Relaxed structures: Ca5CdO6

A uniaxial stress strained Ca5CdO6 along [100]. Positive strain is tensile. Indices refer to the conventional cell of the ordered crystal (Cm). On the hexagonal axes of the simpler crystal in which Ca and Cd aren't told apart, [100] is of the type <10-12>. The atoms and the rest of the lattice relaxed, so that the only stress is the imposed one.

Ca5CdO6 (Cm), -1.5% uniaxial strain along [100], relaxed in PBEsol:
{"group": "Cm", "cell": {"a": 11.489, "b": 3.994, "c": 8.256, "beta": 90.32}, "sites": [["Ca", "2a", 0.0274, 0, 0.6935], ["Ca", "2a", 0.1397, 0.5, 0.9692], ["Ca", "2a", 0.1919, 0.5, 0.3612], ["Ca", "2a", 0.3077, 0, 0.6366], ["Ca", "2a", 0.3616, 0, 0.0333], ["Cd", "2a", 0.4714, 0.5, 0.3065], ["O", "2a", 0.0266, 0.5, 0.1966], ["O", "2a", 0.142, 0, 0.4721], ["O", "2a", 0.1945, 0, 0.8613], ["O", "2a", 0.3036, 0.5, 0.1359], ["O", "2a", 0.3601, 0.5, 0.5293], ["O", "2a", 0.4733, 0, 0.8044]]}

Ca5CdO6 (Cm), -0.75% uniaxial strain along [100], relaxed in PBEsol:
{"group": "Cm", "cell": {"a": 11.576, "b": 3.968, "c": 8.273, "beta": 90.65}, "sites": [["Ca", "2a", 0.0279, 0, 0.6925], ["Ca", "2a", 0.1393, 0.5, 0.9699], ["Ca", "2a", 0.1922, 0.5, 0.3606], ["Ca", "2a", 0.3074, 0, 0.6375], ["Ca", "2a", 0.362, 0, 0.0327], ["Cd", "2a", 0.471, 0.5, 0.3072], ["O", "2a", 0.0268, 0.5, 0.1962], ["O", "2a", 0.142, 0, 0.4729], ["O", "2a", 0.1948, 0, 0.8607], ["O", "2a", 0.3031, 0.5, 0.1363], ["O", "2a", 0.3607, 0.5, 0.5285], ["O", "2a", 0.473, 0, 0.805]]}

Ca5CdO6 (Cm), +0.75% uniaxial strain along [100], relaxed in PBEsol:
{"group": "Cm", "cell": {"a": 11.751, "b": 3.922, "c": 8.296, "beta": 91.16}, "sites": [["Ca", "2a", 0.0286, 0, 0.6909], ["Ca", "2a", 0.1385, 0.5, 0.9709], ["Ca", "2a", 0.1928, 0.5, 0.3595], ["Ca", "2a", 0.3069, 0, 0.6389], ["Ca", "2a", 0.3625, 0, 0.0318], ["Cd", "2a", 0.4703, 0.5, 0.3084], ["O", "2a", 0.0271, 0.5, 0.1956], ["O", "2a", 0.1421, 0, 0.4743], ["O", "2a", 0.1951, 0, 0.8597], ["O", "2a", 0.302, 0.5, 0.137], ["O", "2a", 0.3617, 0.5, 0.527], ["O", "2a", 0.4725, 0, 0.806]]}

Ca5CdO6 (Cm), +1.5% uniaxial strain along [100], relaxed in PBEsol:
{"group": "Cm", "cell": {"a": 11.839, "b": 3.902, "c": 8.302, "beta": 91.35}, "sites": [["Ca", "2a", 0.0288, 0, 0.6903], ["Ca", "2a", 0.1383, 0.5, 0.9713], ["Ca", "2a", 0.193, 0.5, 0.359], ["Ca", "2a", 0.3068, 0, 0.6394], ["Ca", "2a", 0.3627, 0, 0.0315], ["Cd", "2a", 0.47, 0.5, 0.3089], ["O", "2a", 0.0271, 0.5, 0.1954], ["O", "2a", 0.1422, 0, 0.475], ["O", "2a", 0.1953, 0, 0.8593], ["O", "2a", 0.3015, 0.5, 0.1372], ["O", "2a", 0.3621, 0.5, 0.5264], ["O", "2a", 0.4723, 0, 0.8064]]}

Ca5CdO6 (Cm), +1.5% uniaxial strain along [100], other dimensions held, relaxed in PBEsol:
{"group": "Cm", "cell": {"a": 11.838, "b": 3.944, "c": 8.286, "beta": 90.94}, "sites": [["Ca", "2a", 0.0285, 0, 0.6911], ["Ca", "2a", 0.1387, 0.5, 0.9706], ["Ca", "2a", 0.1925, 0.5, 0.3598], ["Ca", "2a", 0.3072, 0, 0.6385], ["Ca", "2a", 0.3623, 0, 0.0322], ["Cd", "2a", 0.4704, 0.5, 0.3082], ["O", "2a", 0.0267, 0.5, 0.1962], ["O", "2a", 0.1425, 0, 0.4742], ["O", "2a", 0.195, 0, 0.8599], ["O", "2a", 0.3018, 0.5, 0.1365], ["O", "2a", 0.3618, 0.5, 0.5271], ["O", "2a", 0.4726, 0, 0.8058]]}
